Relaxed structures: Ba2SnTiO6

In Ba2SnTiO6, a fraction x of the Ti atoms was replaced by Nb. Every composition used one cell of 20 atoms with 2 of these sites, and the atoms and the lattice relaxed.

Ba2SnNbO6 (P4/mmm), relaxed in PBE (VASP):
{"group": "P4/mmm", "cell": {"a": 4.2, "c": 8.474}, "sites": [["Ba", "2h", 0.5, 0.5, 0.2507], ["Nb", "1a", 0, 0, 0], ["O", "2e", 0, 0.5, 0.5], ["O", "2f", 0, 0.5, 0], ["O", "2g", 0, 0, 0.2321], ["Sn", "1b", 0, 0, 0.5]]}
